Orthorhombic Zr2Rh4FeNi from first principles

Zr2Rh4FeNi was built from TiRh2Ni (P4/mmm) by replacing 50% of the Ni by Pd in an ordered pattern, then replacing Ti by Zr, then replacing Pd by Fe.

How was it computed?
VASP relaxed the cell in r2SCAN, with PBE PAW potentials (Fe, Ni, Zr_sv, Rh_pv), a 450 eV cutoff, Gaussian smearing of 0.1 eV. A copy was also relaxed with PBEsol (VASP) and the machine-learned potential MACE-MPA-0.

Computing times, on virtual CPUs of a shared AMD EPYC server
Method | k-points | One run
r2SCAN (VASP) | 7×7×9 | 4.9 min on 16 CPUs
PBEsol (VASP) | 7×7×9 | 3.1 min on 8 CPUs
MACE-MPA-0 | n/a | under 1 s on 1 CPU
One run is the wall time to compute the 8-atom cell from scratch, at fixed geometry with those k-points, plus any analysis of its bands, orbitals and charges, which differs between methods.

r2SCAN tends to overstate a metal's moments. The spins were started parallel, and another order may lie lower.

Where are the atoms?
data_Zr2Rh4FeNi
_symmetry_space_group_name_H-M 'Cmmm'
_symmetry_Int_Tables_number 65
_cell_length_a 7.137
_cell_length_b 8.199
_cell_length_c 4.084
_cell_angle_alpha 90
_cell_angle_beta 90
_cell_angle_gamma 90
loop_
_atom_site_label
_atom_site_fract_x
_atom_site_fract_y
_atom_site_fract_z
Zr1 0 0.2798 0
Fe1 0 0 0.5
Ni1 0 0.5 0.5
Rh1 0.25 0.25 0.5
Rh2 0.2207 0 0

What does the calculation predict?
Property | Method and value
Formation energy (eV/atom) | r2SCAN gives −0.651, PBEsol gives −0.565, MACE-MPA-0 gives −0.568
Spin moment per atom (μB) | r2SCAN gives 0.61, PBEsol gives 0.53
Volume per atom (Å³) | r2SCAN gives 14.94, PBEsol gives 14.54, MACE-MPA-0 gives 15.30
Bulk modulus (GPa) | MACE-MPA-0 gives 186

It has no band gap in r2SCAN, and the states at the Fermi level are mainly Rh d and Ni d.

What is known of its stability?
At 0 K, MACE-MPA-0 finds no imaginary vibration in a supercell of 64 atoms.